Computed properties of Mg3Sn3Zn2O8 (Cmm2)

The starting structure is that of Mg3ZnO4 (Cmmm), with half of the Mg replaced by Sn in one ordered arrangement.

How was it computed?
We optimised the atoms and lattice with plane-wave r2SCAN+D3(BJ) in VASP, keeping the symmetry. We then ran the hybrid HSE06@PBE (GPAW) on the result. For comparison we relaxed it with rev-vdW-DF2 (VASP).

Computing times, on virtual CPUs of a shared Intel Xeon server
Method | k-points | One run
r2SCAN+D3(BJ) (VASP) | 6×6×4 | not given
r2SCAN+D3(BJ) (GPAW) | 6×6×4 | 17 min on 8 CPUs
rev-vdW-DF2 (VASP) | 6×6×4 | not given
r2SCAN (VASP) | 6×6×4 | not given
HSE06@PBE (GPAW) | 3×3×2 | 4.2 min on 6 CPUs
One run is the wall time to compute the 16-atom cell from scratch, at fixed geometry with those k-points, plus any analysis of its bands, orbitals and charges, which differs between methods.

A machine-learned potential finds that this structure, once disturbed, distorts and gains at least 55 meV per atom.

Where are the atoms?
The crystal is orthorhombic (Cmm2). Its primitive cell in POSCAR format:
Mg3Sn3Zn2O8
1.0
3.1772 -4.1167 0
3.1772 4.1167 0
0 0 8.1433
O Mg Zn Sn
8 3 2 3
Direct
0.7517 0.2483 0.0226
0.7446 0.7446 0.8878
0.2554 0.2554 0.8878
0.2483 0.7517 0.0226
0.7707 0.2293 0.3752
0.7197 0.7197 0.2351
0.2803 0.2803 0.2351
0.2293 0.7707 0.3752
0.5 0.5 0.0429
0.5 0 0.2242
0 0.5 0.2242
0 0 0.0288
0 0 0.3888
0.5 0 0.8025
0 0.5 0.8025
0.5 0.5 0.4448

What does the calculation predict?
Method | Band gap (eV) | Formation energy (eV/atom) | Volume per atom (Å³) | Harmonic-mean electron mass (m_e)
r2SCAN+D3(BJ) | 0.30 | −1.915 | 13.31 | 0.137
HSE06@PBE | 0.67 | n/a | n/a | n/a
rev-vdW-DF2 | 0.47 | −1.875 | 13.77 | n/a

In r2SCAN+D3(BJ) the gap is direct; the valence edge is mainly O p and Sn s; the conduction edge is mainly Sn p and O p.

What is known of its stability?
At 0 K, the machine-learned potential MACE-MPA-0+D3(BJ) finds it unstable against strain.